Crystal record: Cr2V4O11 (C2/m)

The starting structure is that of Bi2Ti4O11 (C2/m), with Bi replaced by Cr, and Ti replaced by V.

Method
VASP relaxed the atoms and the lattice in PBE+U, with PBE PAW potentials (O, V_pv, Cr_pv), a 520 eV cutoff, Gaussian smearing of 0.05 eV, U = 3.25 eV on V d, U = 3.7 eV on Cr d and 7×7×7 k-points along the computed cell's own vectors. r2SCAN was run once at that geometry, with no U, from the same starting spins. Its potential for Cr has the 3p shell in the core. The spins are collinear and spin–orbit coupling is left out, so no moment has an orbital part. An atom's moment is the part within a sphere round it, so the atoms' moments needn't add up to the cell's. In a test, such moments on V to Ni lay typically 0.2 to 0.4 μB from measured ordered moments. In a test, a search of spin orders like the one below ended with antiparallel spins for three in four known antiferromagnets, and with parallel ones for seven in eight ferromagnets.

Computing times, on virtual CPUs of a shared server
Method | k-points | Work | Runs | Total CPU time
PBE+U (VASP) | 7×7×7 | 1 cell of 17 atoms, relaxed | 8 | 11 h
r2SCAN (VASP) | 7×7×7 | 1 cell of 17 atoms, fixed geometry | 1 | 1.9 h
A total includes any relaxation, mostly from another method's geometry, and further runs for band edges, spin states, other properties or references, whose cells and meshes can differ.

A machine-learned potential finds that the relaxed structure, once disturbed, distorts and gains about 67 meV per atom or more. In a metal, r2SCAN tends to overstate moments. The PBE+U formation energy is against the pure elements, each relaxed by the same method but with no U on V or Cr. It includes the fitted corrections of Wang et al. (2021) that the Materials Project uses: −0.687 eV for each O, −1.700 eV for each V and −1.999 eV for each Cr. In a test on known compounds, such values lay typically 0.05 eV per atom from measured enthalpies, and over 0.18 in one case of ten. It doesn't show whether the crystal is stable against other compounds.

Structure
The crystal is monoclinic, C2/m (No. 12), with a = 14.704 Å, b = 3.547 Å, c = 10.074 Å, β = 131.0°. These and the sites are of the conventional cell, and the computed one has 17 atoms.

Element | Site | Position | Spin moment in PBE+U (μB) | Spin moment in r2SCAN (μB)
O | 4i | 0.3066, 0, 0.6333 | −0.16 | −0.12
O | 4i | 0.3654, 0, 0.0886 | −0.10 | −0.10
O | 4i | 0.4337, 0, 0.5500 | −0.08 | −0.06
O | 4i | 0.2022, 0, 0.1732 | −0.04 | −0.03
O | 4i | 0.1455, 0, 0.7099 | −0.10 | −0.08
O | 2b | 0, 1/2, 0 | −0.14 | −0.10
V | 4i | 0.3886, 0, 0.3034 | 1.40 | 1.30
V | 4i | 0.6555, 0, 0.0999 | 0.78 | 0.78
Cr | 4i | 0.1398, 0, 0.4194 | 3.19 | 3.15

Results
Net spin moment of the 17-atom cell: PBE+U gives 10.00 μB, r2SCAN gives 9.99 μB
Formation energy: PBE+U gives −2.218 eV/atom
Volume: PBE+U gives 11.67 Å³ per atom

In PBE+U the state given has parallel spins, and no gap or one of under 0.1 eV. Its spins started with sizes of 3 μB on V and 4 μB on Cr. The crystal was first relaxed from a start with parallel spins, and two other patterns of signs were then tried at that geometry. The first state is the one given. The nearest other had antiparallel spins that cancel, and lay 62 meV per atom of Cr or V above it. An order that wasn't tried may lie lower. The relaxation kept the symmetry of the atoms and their starting spins. Any distortions of under 0.02 Å were then averaged out.